Relaxed structures: Mg3Cd2HgTe6

In Mg3Cd2HgTe6, every Mg atom was replaced by Zn or Sn. Each began in the structure of Mg3Cd2HgTe6, and the atoms and the lattice relaxed within its symmetry.

Mg3Cd2HgTe6 (P3m1), relaxed in HSE06:
{"group": "P3m1", "cell": {"a": 4.612, "c": 22.51}, "sites": [["Cd", "1a", 0, 0, 0.501], ["Cd", "1a", 0, 0, 0.9988], ["Hg", "1b", "1/3", "2/3", 0.1679], ["Mg", "1b", "1/3", "2/3", 0.6668], ["Mg", "1c", "2/3", "1/3", 0.3331], ["Mg", "1c", "2/3", "1/3", 0.8313], ["Te", "1a", 0, 0, 0.1249], ["Te", "1a", 0, 0, 0.6273], ["Te", "1b", "1/3", "2/3", 0.2943], ["Te", "1b", "1/3", "2/3", 0.7914], ["Te", "1c", "2/3", "1/3", 0.4576], ["Te", "1c", "2/3", "1/3", 0.9557]]}

Zn3Cd2HgTe6 (P3m1), relaxed in HSE06:
{"group": "P3m1", "cell": {"a": 4.487, "c": 22.107}, "sites": [["Cd", "1a", 0, 0, 0.5042], ["Cd", "1a", 0, 0, 0.9951], ["Hg", "1b", "1/3", "2/3", 0.1716], ["Te", "1a", 0, 0, 0.1229], ["Te", "1a", 0, 0, 0.6322], ["Te", "1b", "1/3", "2/3", 0.2991], ["Te", "1b", "1/3", "2/3", 0.7899], ["Te", "1c", "2/3", "1/3", 0.456], ["Te", "1c", "2/3", "1/3", 0.9471], ["Zn", "1b", "1/3", "2/3", 0.6694], ["Zn", "1c", "2/3", "1/3", 0.3356], ["Zn", "1c", "2/3", "1/3", 0.8268]]}

Zn3Cd2HgTe6 (P3m1), relaxed in PBEsol:
{"group": "P3m1", "cell": {"a": 4.434, "c": 21.859}, "sites": [["Cd", "1a", 0, 0, 0.5048], ["Cd", "1a", 0, 0, 0.9947], ["Hg", "1b", "1/3", "2/3", 0.1722], ["Te", "1a", 0, 0, 0.1223], ["Te", "1a", 0, 0, 0.6327], ["Te", "1b", "1/3", "2/3", 0.2999], ["Te", "1b", "1/3", "2/3", 0.7897], ["Te", "1c", "2/3", "1/3", 0.4561], ["Te", "1c", "2/3", "1/3", 0.9462], ["Zn", "1b", "1/3", "2/3", 0.6693], ["Zn", "1c", "2/3", "1/3", 0.3358], ["Zn", "1c", "2/3", "1/3", 0.8262]]}

Zn3Cd2HgTe6 (P3m1), relaxed in r2SCAN:
{"group": "P3m1", "cell": {"a": 4.472, "c": 22.08}, "sites": [["Cd", "1a", 0, 0, 0.5048], ["Cd", "1a", 0, 0, 0.9947], ["Hg", "1b", "1/3", "2/3", 0.1724], ["Te", "1a", 0, 0, 0.1222], ["Te", "1a", 0, 0, 0.6327], ["Te", "1b", "1/3", "2/3", 0.2999], ["Te", "1b", "1/3", "2/3", 0.7896], ["Te", "1c", "2/3", "1/3", 0.4559], ["Te", "1c", "2/3", "1/3", 0.9459], ["Zn", "1b", "1/3", "2/3", 0.6696], ["Zn", "1c", "2/3", "1/3", 0.336], ["Zn", "1c", "2/3", "1/3", 0.8262]]}

Sn3Cd2HgTe6 (P3m1), unstable to distortion according to a learned potential, relaxed in PBEsol:
{"group": "P3m1", "cell": {"a": 4.531, "c": 26.028}, "sites": [["Cd", "1a", 0, 0, 0.0152], ["Cd", "1a", 0, 0, 0.496], ["Hg", "1b", "1/3", "2/3", 0.1601], ["Sn", "1b", "1/3", "2/3", 0.6643], ["Sn", "1c", "2/3", "1/3", 0.3297], ["Sn", "1c", "2/3", "1/3", 0.8502], ["Te", "1a", 0, 0, 0.1255], ["Te", "1a", 0, 0, 0.6068], ["Te", "1b", "1/3", "2/3", 0.2722], ["Te", "1b", "1/3", "2/3", 0.7915], ["Te", "1c", "2/3", "1/3", 0.4599], ["Te", "1c", "2/3", "1/3", 0.9786]]}

Sn3Cd2HgTe6 (P3m1), unstable to distortion according to a learned potential, relaxed in r2SCAN:
{"group": "P3m1", "cell": {"a": 4.56, "c": 26.787}, "sites": [["Cd", "1a", 0, 0, 0.0165], ["Cd", "1a", 0, 0, 0.4953], ["Hg", "1b", "1/3", "2/3", 0.1592], ["Sn", "1b", "1/3", "2/3", 0.662], ["Sn", "1c", "2/3", "1/3", 0.3277], ["Sn", "1c", "2/3", "1/3", 0.85], ["Te", "1a", 0, 0, 0.1264], ["Te", "1a", 0, 0, 0.606], ["Te", "1b", "1/3", "2/3", 0.2714], ["Te", "1b", "1/3", "2/3", 0.7929], ["Te", "1c", "2/3", "1/3", 0.4609], ["Te", "1c", "2/3", "1/3", 0.9816]]}
